Relaxed structures: HfNbV4

In HfNbV4, every Nb atom was replaced by Ti, Mo or Ta. Each began in the structure of HfNbV4, and the atoms and the lattice relaxed within its symmetry.

HfNbV4 (F-43m), relaxed in LDA (VASP):
{"group": "F-43m", "cell": {"a": 7.078}, "sites": [["Hf", "4a", 0, 0, 0], ["Nb", "4d", 0.25, 0.25, 0.75], ["V", "16e", 0.1253, 0.1253, 0.3747]]}

HfNbV4 (F-43m), relaxed in TM (VASP):
{"group": "F-43m", "cell": {"a": 7.191}, "sites": [["Hf", "4a", 0, 0, 0], ["Nb", "4d", 0.25, 0.25, 0.75], ["V", "16e", 0.1254, 0.1254, 0.3746]]}

HfNbV4 (F-43m), relaxed in r2SCAN+D3(BJ)-ATM (our DFT code):
{"group": "F-43m", "cell": {"a": 7.178}, "sites": [["Hf", "4a", 0, 0, 0], ["Nb", "4d", 0.25, 0.25, 0.75], ["V", "16e", 0.1253, 0.1253, 0.3747]]}

HfNbV4 (F-43m), relaxed in HISS+SOC (our DFT code):
{"group": "F-43m", "cell": {"a": 7.149}, "sites": [["Hf", "4a", 0, 0, 0], ["Nb", "4c", 0.25, 0.25, 0.25], ["V", "16e", 0.126, 0.126, 0.626]]}

HfNbV4 (F-43m), relaxed in WC (SIESTA):
{"group": "F-43m", "cell": {"a": 7.169}, "sites": [["Hf", "4a", 0, 0, 0], ["Nb", "4d", 0.25, 0.25, 0.75], ["V", "16e", 0.1251, 0.1251, 0.3749]]}

HfTiV4 (F-43m), unstable to distortion according to a learned potential, relaxed in PBEsol (our DFT code):
{"group": "F-43m", "cell": {"a": 7.121}, "sites": [["Hf", "4a", 0, 0, 0], ["Ti", "4d", 0.25, 0.25, 0.75], ["V", "16e", 0.1252, 0.1252, 0.3748]]}

HfTiV4 (F-43m), unstable to distortion according to a learned potential, relaxed in LDA (VASP):
{"group": "F-43m", "cell": {"a": 7.044}, "sites": [["Hf", "4a", 0, 0, 0], ["Ti", "4d", 0.25, 0.25, 0.75], ["V", "16e", 0.1251, 0.1251, 0.3749]]}

HfTiV4 (F-43m), unstable to distortion according to a learned potential, relaxed in r2SCAN+D3(BJ)-ATM (our DFT code):
{"group": "F-43m", "cell": {"a": 7.163}, "sites": [["Hf", "4a", 0, 0, 0], ["Ti", "4d", 0.25, 0.25, 0.75], ["V", "16e", 0.1254, 0.1254, 0.3746]]}

HfTiV4 (F-43m), unstable to distortion according to a learned potential, relaxed in HSE06 (our DFT code):
{"group": "F-43m", "cell": {"a": 7.162}, "sites": [["Hf", "4a", 0, 0, 0], ["Ti", "4d", 0.25, 0.25, 0.75], ["V", "16e", 0.1263, 0.1263, 0.3737]]}

HfTiV4 (F-43m), unstable to distortion according to a learned potential, relaxed in HISS+SOC (our DFT code):
{"group": "F-43m", "cell": {"a": 7.157}, "sites": [["Hf", "4a", 0, 0, 0], ["Ti", "4d", 0.25, 0.25, 0.75], ["V", "16e", 0.1282, 0.1282, 0.3718]]}

HfMoV4 (F-43m), relaxed in PBEsol (our DFT code):
{"group": "F-43m", "cell": {"a": 7.068}, "sites": [["Hf", "4a", 0, 0, 0], ["Mo", "4d", 0.25, 0.25, 0.75], ["V", "16e", 0.1251, 0.1251, 0.3749]]}

HfMoV4 (F-43m), relaxed in LDA (VASP):
{"group": "F-43m", "cell": {"a": 7.007}, "sites": [["Hf", "4a", 0, 0, 0], ["Mo", "4d", 0.25, 0.25, 0.75], ["V", "16e", 0.1251, 0.1251, 0.3749]]}

HfMoV4 (F-43m), relaxed in TM (VASP):
{"group": "F-43m", "cell": {"a": 7.117}, "sites": [["Hf", "4a", 0, 0, 0], ["Mo", "4d", 0.25, 0.25, 0.75], ["V", "16e", 0.1251, 0.1251, 0.3749]]}

HfMoV4 (F-43m), relaxed in r2SCAN+D3(BJ)-ATM (our DFT code):
{"group": "F-43m", "cell": {"a": 7.101}, "sites": [["Hf", "4a", 0, 0, 0], ["Mo", "4c", 0.25, 0.25, 0.25], ["V", "16e", 0.1254, 0.1254, 0.6254]]}

HfMoV4 (F-43m), relaxed in HSE06 (our DFT code):
{"group": "F-43m", "cell": {"a": 7.092}, "sites": [["Hf", "4a", 0, 0, 0], ["Mo", "4d", 0.25, 0.25, 0.75], ["V", "16e", 0.1262, 0.1262, 0.3738]]}

HfMoV4 (F-43m), relaxed in HISS+SOC (our DFT code):
{"group": "F-43m", "cell": {"a": 7.067}, "sites": [["Hf", "4a", 0, 0, 0], ["Mo", "4c", 0.25, 0.25, 0.25], ["V", "16e", 0.1267, 0.1267, 0.6267]]}

HfMoV4 (F-43m), relaxed in WC (SIESTA):
{"group": "F-43m", "cell": {"a": 7.095}, "sites": [["Hf", "4a", 0, 0, 0], ["Mo", "4d", 0.25, 0.25, 0.75], ["V", "16e", 0.1251, 0.1251, 0.3749]]}

HfTaV4 (F-43m), relaxed in r2SCAN (our DFT code):
{"group": "F-43m", "cell": {"a": 7.189}, "sites": [["Hf", "4a", 0, 0, 0], ["Ta", "4c", 0.25, 0.25, 0.25], ["V", "16e", 0.1252, 0.1252, 0.6252]]}

HfTaV4 (F-43m), relaxed in PBEsol (our DFT code):
{"group": "F-43m", "cell": {"a": 7.13}, "sites": [["Hf", "4a", 0, 0, 0], ["Ta", "4c", 0.25, 0.25, 0.25], ["V", "16e", 0.1251, 0.1251, 0.6251]]}

HfTaV4 (F-43m), relaxed in LDA (VASP):
{"group": "F-43m", "cell": {"a": 7.065}, "sites": [["Hf", "4a", 0, 0, 0], ["Ta", "4d", 0.25, 0.25, 0.75], ["V", "16e", 0.1252, 0.1252, 0.3748]]}

HfTaV4 (F-43m), relaxed in r2SCAN+D3(BJ)-ATM (our DFT code):
{"group": "F-43m", "cell": {"a": 7.166}, "sites": [["Hf", "4a", 0, 0, 0], ["Ta", "4c", 0.25, 0.25, 0.25], ["V", "16e", 0.1252, 0.1252, 0.6252]]}

HfTaV4 (F-43m), relaxed in HSE06 (our DFT code):
{"group": "F-43m", "cell": {"a": 7.164}, "sites": [["Hf", "4a", 0, 0, 0], ["Ta", "4d", 0.25, 0.25, 0.75], ["V", "16e", 0.1256, 0.1256, 0.3744]]}

HfTaV4 (F-43m), relaxed in HISS+SOC (our DFT code):
{"group": "F-43m", "cell": {"a": 7.142}, "sites": [["Hf", "4a", 0, 0, 0], ["Ta", "4d", 0.25, 0.25, 0.75], ["V", "16e", 0.1257, 0.1257, 0.3743]]}
